Relaxed structures: LaRhNiP2

Films of LaRhNiP2 with (100) faces were cut to different thicknesses. Each has the bulk's composition, and bare surfaces. Indices refer to the conventional cell of the ordered crystal (P4/nmm). The in-plane lattice was held at the bulk's, and all atoms relaxed.

LaRhNiP2 (P4/nmm), relaxed in PBEsol:
{"group": "P4/nmm", "origin": 2, "cell": {"a": 4.064, "c": 9.431}, "sites": [["La", "2c", 0.25, 0.25, 0.7384], ["Ni", "2c", 0.25, 0.25, 0.39], ["P", "2b", 0.25, 0.75, 0.5], ["P", "2c", 0.25, 0.25, 0.1418], ["Rh", "2a", 0.25, 0.75, 0]]}

LaRhNiP2 (P4/nmm), relaxed in r2SCAN+rVV10:
{"group": "P4/nmm", "origin": 2, "cell": {"a": 4.098, "c": 9.463}, "sites": [["La", "2c", 0.25, 0.25, 0.7388], ["Ni", "2c", 0.25, 0.25, 0.3916], ["P", "2b", 0.25, 0.75, 0.5], ["P", "2c", 0.25, 0.25, 0.1415], ["Rh", "2a", 0.25, 0.75, 0]]}

The (100) surface of LaRhNiP2 (P4/nmm), 6.1 Å film, relaxed in r2SCAN:
15
Lattice="4.1105 0 0 0 9.4952 0 0 0 17.0641" pbc="T T F"
P 0 4.684 6.29
La 2.055 2.506 6.385
P 2.055 8.409 6.485
Ni 2.055 5.592 6.581
Rh 0 9.447 6.717
Rh 2.055 0.147 8.532
P 0 1.38 8.532
Ni 0 3.72 8.532
P 2.055 4.67 8.532
La 0 6.95 8.532
Rh 0 9.447 10.347
Ni 2.055 5.592 10.483
P 2.055 8.409 10.579
La 2.055 2.506 10.679
P 0 4.684 10.774

The (100) surface of LaRhNiP2 (P4/nmm), 6.1 Å film, relaxed in PBEsol:
15
Lattice="4.0639 0 0 0 9.4307 0 0 0 17.0641" pbc="T T F"
P 0 4.689 6.351
La 2.032 2.506 6.452
P 2.032 8.207 6.518
Ni 2.032 5.694 6.612
Rh 0 9.345 6.718
Rh 2.032 0.108 8.532
P 0 1.349 8.532
Ni 0 3.69 8.532
P 2.032 4.657 8.532
La 0 6.928 8.532
Rh 0 9.345 10.346
Ni 2.032 5.694 10.452
P 2.032 8.207 10.546
La 2.032 2.506 10.612
P 0 4.689 10.713

The (100) surface of LaRhNiP2 (P4/nmm), 6.1 Å film, relaxed in r2SCAN+rVV10:
15
Lattice="4.0977 0 0 0 9.4628 0 0 0 17.0641" pbc="T T F"
P 0 4.686 6.3
La 2.049 2.5 6.402
P 2.049 8.323 6.492
Ni 2.049 5.625 6.593
Rh 0 9.398 6.718
Rh 2.049 0.134 8.532
P 0 1.366 8.532
Ni 0 3.711 8.532
P 2.049 4.66 8.532
La 0 6.939 8.532
Rh 0 9.398 10.346
Ni 2.049 5.625 10.471
P 2.049 8.323 10.572
La 2.049 2.5 10.662
P 0 4.686 10.764

The (100) surface of LaRhNiP2 (P4/nmm), 8.1 Å film, relaxed in r2SCAN:
20
Lattice="4.1105 0 0 0 9.4952 0 0 0 19.0961" pbc="T T F"
P 0 4.546 6.207
La 2.055 2.368 6.395
P 2.055 8.601 6.423
Ni 2.055 5.294 6.611
Rh 0 0.014 6.784
La 0 6.913 8.218
Ni 0 3.66 8.492
Rh 2.055 0.099 8.614
P 0 1.394 8.64
P 2.055 4.601 8.663
P 0 4.894 10.433
P 2.055 8.102 10.456
Rh 0 9.397 10.482
Ni 2.055 5.835 10.604
La 2.055 2.582 10.878
Rh 2.055 9.481 12.312
Ni 0 4.202 12.485
P 0 0.894 12.673
La 0 7.128 12.701
P 2.055 4.949 12.889

The (100) surface of LaRhNiP2 (P4/nmm), 8.1 Å film, relaxed in PBEsol:
20
Lattice="4.0639 0 0 0 9.4307 0 0 0 19.0961" pbc="T T F"
P 0 4.562 6.279
La 2.032 2.378 6.461
P 2.032 8.427 6.456
Ni 2.032 5.417 6.6
Rh 0 9.407 6.781
La 0 6.887 8.301
Ni 0 3.645 8.491
Rh 2.032 0.078 8.609
P 0 1.377 8.625
P 2.032 4.613 8.625
P 0 4.818 10.471
P 2.032 8.054 10.471
Rh 0 9.353 10.488
Ni 2.032 5.786 10.605
La 2.032 2.544 10.795
Rh 2.032 0.023 12.315
Ni 0 4.013 12.496
P 0 1.004 12.64
La 0 7.053 12.635
P 2.032 4.869 12.818

The (100) surface of LaRhNiP2 (P4/nmm), 8.1 Å film, relaxed in r2SCAN+rVV10:
20
Lattice="4.0977 0 0 0 9.4628 0 0 0 19.0961" pbc="T T F"
P 0 4.549 6.218
La 2.049 2.364 6.407
P 2.049 8.542 6.428
Ni 2.049 5.323 6.607
Rh 0 0.004 6.783
La 0 6.898 8.244
Ni 0 3.655 8.491
Rh 2.049 0.092 8.613
P 0 1.389 8.636
P 2.049 4.598 8.648
P 0 4.865 10.448
P 2.049 8.074 10.46
Rh 0 9.371 10.483
Ni 2.049 5.808 10.605
La 2.049 2.565 10.852
Rh 2.049 9.459 12.313
Ni 0 4.14 12.489
P 0 0.921 12.669
La 0 7.098 12.689
P 2.049 4.914 12.878

The (100) surface of LaRhNiP2 (P4/nmm), 10.2 Å film, relaxed in r2SCAN:
25
Lattice="4.1105 0 0 0 9.4952 0 0 0 21.1281" pbc="T T F"
P 0 4.633 6.202
La 2.055 2.411 6.402
P 2.055 8.522 6.435
Ni 2.055 5.477 6.468
Rh 0 9.469 6.784
La 0 6.968 8.348
Ni 0 3.729 8.438
P 2.055 4.71 8.492
Rh 2.055 0.072 8.628
P 0 1.382 8.599
La 2.055 2.584 10.564
P 0 4.823 10.564
Ni 2.055 5.821 10.564
P 2.055 8.153 10.564
Rh 0 9.494 10.564
Rh 2.055 0.072 12.5
P 0 1.382 12.53
P 2.055 4.71 12.636
Ni 0 3.729 12.69
La 0 6.968 12.78
Rh 0 9.469 14.344
La 2.055 2.411 14.726
Ni 2.055 5.477 14.66
P 2.055 8.522 14.693
P 0 4.633 14.926

The (100) surface of LaRhNiP2 (P4/nmm), 10.2 Å film, relaxed in PBEsol:
25
Lattice="4.0639 0 0 0 9.4307 0 0 0 21.1281" pbc="T T F"
P 0 4.691 6.304
La 2.032 2.446 6.48
P 2.032 8.24 6.5
Ni 2.032 5.675 6.553
Rh 0 9.327 6.786
Ni 0 3.689 8.46
P 2.032 4.686 8.506
La 0 6.935 8.459
Rh 2.032 0.058 8.622
P 0 1.351 8.573
Rh 0 0.011 10.564
La 2.032 2.526 10.564
P 0 4.741 10.564
Ni 2.032 5.761 10.564
P 2.032 8.098 10.564
Rh 2.032 0.058 12.506
P 0 1.351 12.555
P 2.032 4.686 12.622
Ni 0 3.689 12.668
La 0 6.935 12.669
Rh 0 9.327 14.343
La 2.032 2.446 14.648
Ni 2.032 5.675 14.575
P 2.032 8.24 14.628
P 0 4.691 14.824

The (100) surface of LaRhNiP2 (P4/nmm), 10.2 Å film, relaxed in r2SCAN+rVV10:
25
Lattice="4.0977 0 0 0 9.4628 0 0 0 21.1281" pbc="T T F"
P 0 4.647 6.223
La 2.049 2.411 6.417
P 2.049 8.426 6.447
Ni 2.049 5.533 6.49
Rh 0 9.412 6.784
Ni 0 3.716 8.442
La 0 6.951 8.386
P 2.049 4.695 8.489
Rh 2.049 0.068 8.626
P 0 1.372 8.589
Rh 0 0.003 10.564
La 2.049 2.561 10.564
P 0 4.79 10.564
Ni 2.049 5.79 10.564
P 2.049 8.123 10.564
Rh 2.049 0.068 12.502
P 0 1.372 12.539
P 2.049 4.695 12.639
Ni 0 3.716 12.686
La 0 6.951 12.743
Rh 0 9.412 14.344
Ni 2.049 5.533 14.638
La 2.049 2.411 14.711
P 2.049 8.426 14.681
P 0 4.647 14.905

The (100) surface of LaRhNiP2 (P4/nmm), 12.2 Å film, relaxed in r2SCAN:
30
Lattice="4.1105 0 0 0 9.4952 0 0 0 23.1601" pbc="T T F"
P 0 4.586 6.171
La 2.055 2.378 6.379
P 2.055 8.524 6.433
Ni 2.055 5.424 6.452
Rh 0 9.456 6.794
La 0 6.937 8.31
Ni 0 3.686 8.411
P 2.055 4.665 8.471
Rh 2.055 0.062 8.642
P 0 1.37 8.606
P 0 4.754 10.467
Ni 2.055 5.765 10.526
P 2.055 8.145 10.531
Rh 0 0.009 10.6
La 2.055 2.536 10.616
La 0 6.959 12.544
P 0 1.35 12.629
Ni 0 3.731 12.634
Rh 2.055 9.486 12.56
P 2.055 4.741 12.693
Rh 0 9.434 14.518
P 2.055 8.125 14.554
P 0 4.831 14.689
Ni 2.055 5.809 14.749
La 2.055 2.558 14.85
Rh 2.055 0.039 16.367
P 0 0.972 16.727
Ni 0 4.072 16.708
La 0 7.117 16.781
P 2.055 4.909 16.989

The (100) surface of LaRhNiP2 (P4/nmm), 12.2 Å film, relaxed in PBEsol:
30
Lattice="4.0639 0 0 0 9.4307 0 0 0 23.1601" pbc="T T F"
P 0 4.667 6.294
La 2.032 2.42 6.473
Ni 2.032 5.651 6.548
P 2.032 8.252 6.495
Rh 0 9.317 6.803
Ni 0 3.663 8.444
La 0 6.923 8.449
P 2.032 4.66 8.493
Rh 2.032 0.056 8.646
P 0 1.343 8.589
P 0 4.707 10.504
P 2.032 8.087 10.548
Rh 0 0.01 10.603
La 2.032 2.501 10.599
Ni 2.032 5.731 10.551
P 0 1.343 12.612
Ni 0 3.699 12.609
La 0 6.93 12.562
Rh 2.032 9.421 12.557
P 2.032 4.724 12.656
Rh 0 9.375 14.514
P 2.032 8.088 14.571
La 2.032 2.508 14.711
P 0 4.77 14.667
Ni 2.032 5.768 14.716
Rh 2.032 0.114 16.357
Ni 0 3.78 16.612
P 0 1.179 16.666
La 0 7.011 16.687
P 2.032 4.763 16.866

The (100) surface of LaRhNiP2 (P4/nmm), 12.2 Å film, relaxed in r2SCAN+rVV10:
30
Lattice="4.0977 0 0 0 9.4628 0 0 0 23.1601" pbc="T T F"
P 0 4.605 6.196
La 2.049 2.381 6.396
P 2.049 8.443 6.443
Ni 2.049 5.478 6.475
Rh 0 9.405 6.796
Ni 0 3.678 8.418
La 0 6.926 8.352
P 2.049 4.656 8.473
Rh 2.049 0.061 8.644
P 0 1.364 8.601
P 0 4.734 10.477
Ni 2.049 5.745 10.532
P 2.049 8.115 10.534
Rh 0 0.009 10.601
La 2.049 2.521 10.611
La 0 6.942 12.549
P 0 1.348 12.626
Ni 0 3.718 12.628
Rh 2.049 9.454 12.559
P 2.049 4.729 12.683
Rh 0 9.402 14.516
P 2.049 8.098 14.559
P 0 4.806 14.687
Ni 2.049 5.785 14.742
La 2.049 2.537 14.809
Rh 2.049 0.057 16.364
P 0 1.02 16.718
Ni 0 3.985 16.685
La 0 7.082 16.764
P 2.049 4.858 16.964
